Computed properties of TaNbWMo3 (P21/m)

The starting structure is a calculated one from the Alexandria database (agm005037415).

How was it computed?
The geometry is from r2SCAN (our DFT code, 500 eV cutoff) under symmetry constraints. Single-point runs followed with the hybrid HSE06 (our DFT code). Values from PBEsol (our DFT code) and the machine-learned potential SevenNet-l3i5 follow a separate relaxation.

Computing times, on virtual CPUs of a shared Intel Xeon server
Method | k-points | One run
r2SCAN (our DFT code) | 5×10×4 | 79 s on 4 CPUs
r2SCAN (VASP) | 5×10×4 | not given
PBEsol (our DFT code) | 5×10×4 | 2.1 min on 2 CPUs
r2SCAN+SOC (our DFT code) | 5×10×4 | 4.4 min on 4 CPUs
HSE06 (our DFT code) | 5×10×4 | 2.2 min on 12 CPUs
HSEsol (our DFT code) | 5×10×4 | 2.1 min on 12 CPUs
SevenNet-l3i5 | n/a | 1.3 s on 1 CPU
One run is the wall time to compute the 12-atom cell from scratch, at fixed geometry with those k-points, plus any analysis of its bands, orbitals and charges, which differs between methods.

HSE06 tends to make a metal's bands too wide and its moments too large, so a GGA is often nearer to measurement. The density of states is a broadened average over interpolated bands, and can be 20% or more from the value at the Fermi level itself.

What does the calculation predict?
Property | Method and value
Formation energy (eV/atom) | r2SCAN gives −0.102, PBEsol gives −0.101, SevenNet-l3i5 gives −0.111
Volume per atom (Å³) | r2SCAN gives 16.37, PBEsol gives 16.05, SevenNet-l3i5 gives 16.66
Bulk modulus (GPa) | PBEsol gives 258, SevenNet-l3i5 gives 231
Density of states within 0.4 eV of E_F (states/eV per atom) | r2SCAN gives 0.50, HSE06 gives 0.42, PBEsol gives 0.52
Shear modulus (GPa) | PBEsol gives 112, SevenNet-l3i5 gives 45
Debye temperature from elasticity (K) | PBEsol gives 390, SevenNet-l3i5 gives 251

It has no band gap in r2SCAN. It has none in HSE06 or HSEsol either.

What is known of its stability?
At 0 K, PBEsol finds no imaginary vibration at the zone centre.

Where are the atoms?
The crystal is monoclinic (P21/m). Its primitive cell in extended XYZ format, in Å:
12
Lattice="7.1579 0 -0.0071 0 3.1952 0 -2.8735 0 8.5899" pbc="T T T"
Nb 1.727 2.396 5.378
Nb 2.557 0.799 3.205
Mo -1.074 2.396 6.83
Mo 5.359 0.799 1.753
Mo 3.204 2.396 8.259
Mo 1.08 0.799 0.324
Mo 4.699 2.396 3.916
Mo -0.415 0.799 4.667
Ta 0.346 2.396 2.473
Ta 3.938 0.799 6.11
W 3.234 2.396 1.04
W 1.05 0.799 7.543